Monoclinic CrMnP2O8 from first principles

The starting structure is Materials Project mp-775016.

VASP relaxed the atoms and the lattice in PBE+U, with PBE PAW potentials (O, P, Cr_pv, Mn_pv), a 520 eV cutoff, Gaussian smearing of 0.05 eV, U = 3.7 eV on Cr d, U = 3.9 eV on Mn d and 5×4×2 k-points along the computed cell's own vectors. r2SCAN was run once at that geometry, with no U, from the same starting spins. Its potential for Cr has the 3p shell in the core. The spins are collinear and spin–orbit coupling is left out, so no moment has an orbital part. An atom's moment is the part within a sphere round it, so the atoms' moments needn't add up to the cell's. In a test, such moments on V to Ni lay typically 0.2 to 0.4 μB from measured ordered moments. In a test, a search of spin orders like the one below ended with antiparallel spins for three in four known antiferromagnets, and with parallel ones for seven in eight ferromagnets.

Computing times, on virtual CPUs of a shared Intel Xeon server
Method | k-points | Work | Runs | Total CPU time
PBE+U (VASP) | 5×4×2 | 1 cell of 24 atoms, relaxed | 4 | 83 min
r2SCAN (VASP) | 5×4×2 | 1 cell of 24 atoms, fixed geometry | 1 | 67 min
A total includes any relaxation, mostly from another method's geometry, and further runs for band edges, spin states, other properties or references, whose cells and meshes can differ.

The PBE+U formation energy is against the pure elements, each relaxed by the same method but with no U on Cr or Mn. It includes the fitted corrections of Wang et al. (2021) that the Materials Project uses: −0.687 eV for each O, −1.999 eV for each Cr and −1.668 eV for each Mn. In a test on known compounds, such values lay typically 0.05 eV per atom from measured enthalpies, and over 0.18 in one case of ten. It doesn't show whether the crystal is stable against other compounds.

Net spin moment of the 24-atom cell: PBE+U gives 14.00 μB, r2SCAN gives 14.00 μB
Formation energy: PBE+U gives −2.503 eV/atom
Volume: PBE+U gives 11.64 Å³ per atom

In PBE+U the state given has parallel spins, and a gap at the computed k-points. Its spins started with sizes of 4 μB on Cr and 5 μB on Mn. The crystal was first relaxed from a start with parallel spins, and two other patterns of signs were then tried at that geometry. The first state is the one given. The nearest other had antiparallel spins that cancel, and lay 4 meV per atom of Cr or Mn above it. So small a difference leaves the true order open. The relaxation kept the symmetry of the atoms and their starting spins. Any distortions of under 0.02 Å were then averaged out.

The crystal is monoclinic (P21/m). Its 24-atom cell in extended XYZ format, in Å:
24
Lattice="4.8329 0 -0.0001 0 5.8758 0 -0.2969 0 9.8345" pbc="T T T"
O 1.318 4.407 9.243
O 3.218 1.469 0.592
O 1.163 1.469 8.675
O 3.373 4.407 1.16
O 3.65 4.407 6.061
O 0.886 1.469 3.773
O 3.907 1.469 5.505
O 0.629 4.407 4.329
O 3.394 2.689 8.211
O 3.394 0.249 8.211
O 1.142 5.627 1.624
O 1.142 3.187 1.624
O 1.072 3.219 6.557
O 1.072 5.595 6.557
O 3.464 2.657 3.277
O 3.464 0.281 3.277
P 2.696 1.469 8.919
P 1.84 4.407 0.916
P 0.315 4.407 5.832
P 4.221 1.469 4.002
Cr 2.444 4.407 7.627
Cr 2.092 1.469 2.208
Mn 4.388 4.407 2.738
Mn 0.148 1.469 7.097

Spin moments in μB, in the same order of atoms:
PBE+U: −0.02 −0.02 −0.04 −0.04 0.00 0.00 −0.02 −0.02 0.01 0.01 0.01 0.01 −0.02 −0.02 −0.02 −0.02 0.01 0.01 0.01 0.01 2.94 2.94 3.91 3.91
r2SCAN: 0.00 0.00 −0.01 −0.01 0.01 0.01 0.00 0.00 0.02 0.02 0.02 0.02 0.00 0.00 0.00 0.00 0.01 0.01 0.01 0.01 2.88 2.88 3.79 3.79